Relaxed structures: GaAl6N7

Biaxial strain was applied to GaAl6N7 in the (0001) plane. Positive strain is tensile. Indices refer to the conventional cell of the ordered crystal (R3m). On the cubic axes of the simpler crystal in which Al and Ga aren't told apart, (0001) is of the type {111}. The atoms and the rest of the lattice relaxed, so that the only stress is the imposed one.

GaAl6N7 (R3m), -3% biaxial strain in the (0001) plane, relaxed in PBEsol (VASP):
{"group": "R3m", "cell": {"a": 3.014, "c": 53.91}, "sites": [["Al", "3a", 0, 0, 0.1438], ["Al", "3a", 0, 0, 0.2859], ["Al", "3a", 0, 0, 0.5719], ["Al", "3a", 0, 0, 0.7138], ["Al", "3a", 0, 0, 0.8578], ["Al", "3a", 0, 0, 0.9999], ["Ga", "3a", 0, 0, 0.4291], ["N", "3a", 0, 0, 0.0349], ["N", "3a", 0, 0, 0.1788], ["N", "3a", 0, 0, 0.3208], ["N", "3a", 0, 0, 0.465], ["N", "3a", 0, 0, 0.6068], ["N", "3a", 0, 0, 0.7486], ["N", "3a", 0, 0, 0.8928]]}

GaAl6N7 (R3m), -1.5% biaxial strain in the (0001) plane, relaxed in PBEsol (VASP):
{"group": "R3m", "cell": {"a": 3.061, "c": 53.593}, "sites": [["Al", "3a", 0, 0, 0.1436], ["Al", "3a", 0, 0, 0.2857], ["Al", "3a", 0, 0, 0.5717], ["Al", "3a", 0, 0, 0.7137], ["Al", "3a", 0, 0, 0.8577], ["Al", "3a", 0, 0, 0.9997], ["Ga", "3a", 0, 0, 0.4288], ["N", "3a", 0, 0, 0.035], ["N", "3a", 0, 0, 0.1789], ["N", "3a", 0, 0, 0.321], ["N", "3a", 0, 0, 0.4652], ["N", "3a", 0, 0, 0.607], ["N", "3a", 0, 0, 0.7488], ["N", "3a", 0, 0, 0.893]]}

GaAl6N7 (R3m), +1.5% biaxial strain in the (0001) plane, relaxed in PBEsol (VASP):
{"group": "R3m", "cell": {"a": 3.154, "c": 52.983}, "sites": [["Al", "3a", 0, 0, 0.1433], ["Al", "3a", 0, 0, 0.2855], ["Al", "3a", 0, 0, 0.5714], ["Al", "3a", 0, 0, 0.7135], ["Al", "3a", 0, 0, 0.8574], ["Al", "3a", 0, 0, 0.9995], ["Ga", "3a", 0, 0, 0.4285], ["N", "3a", 0, 0, 0.0354], ["N", "3a", 0, 0, 0.1792], ["N", "3a", 0, 0, 0.3213], ["N", "3a", 0, 0, 0.4654], ["N", "3a", 0, 0, 0.6073], ["N", "3a", 0, 0, 0.7491], ["N", "3a", 0, 0, 0.8932]]}

GaAl6N7 (R3m), +3% biaxial strain in the (0001) plane, relaxed in PBEsol (VASP):
{"group": "R3m", "cell": {"a": 3.201, "c": 52.693}, "sites": [["Al", "3a", 0, 0, 0.0006], ["Al", "3a", 0, 0, 0.1427], ["Al", "3a", 0, 0, 0.2866], ["Al", "3a", 0, 0, 0.4287], ["Al", "3a", 0, 0, 0.7146], ["Al", "3a", 0, 0, 0.8568], ["Ga", "3a", 0, 0, 0.5717], ["N", "3a", 0, 0, 0.1066], ["N", "3a", 0, 0, 0.2507], ["N", "3a", 0, 0, 0.3926], ["N", "3a", 0, 0, 0.5345], ["N", "3a", 0, 0, 0.6786], ["N", "3a", 0, 0, 0.8207], ["N", "3a", 0, 0, 0.9645]]}

GaAl6N7 (R3m), +3% biaxial strain in the (0001) plane, other dimensions held, relaxed in PBEsol (VASP):
{"group": "R3m", "cell": {"a": 3.201, "c": 53.283}, "sites": [["Al", "3a", 0, 0, 0.0005], ["Al", "3a", 0, 0, 0.1427], ["Al", "3a", 0, 0, 0.2866], ["Al", "3a", 0, 0, 0.4286], ["Al", "3a", 0, 0, 0.7146], ["Al", "3a", 0, 0, 0.8567], ["Ga", "3a", 0, 0, 0.5716], ["N", "3a", 0, 0, 0.1067], ["N", "3a", 0, 0, 0.2508], ["N", "3a", 0, 0, 0.3927], ["N", "3a", 0, 0, 0.5345], ["N", "3a", 0, 0, 0.6786], ["N", "3a", 0, 0, 0.8208], ["N", "3a", 0, 0, 0.9646]]}
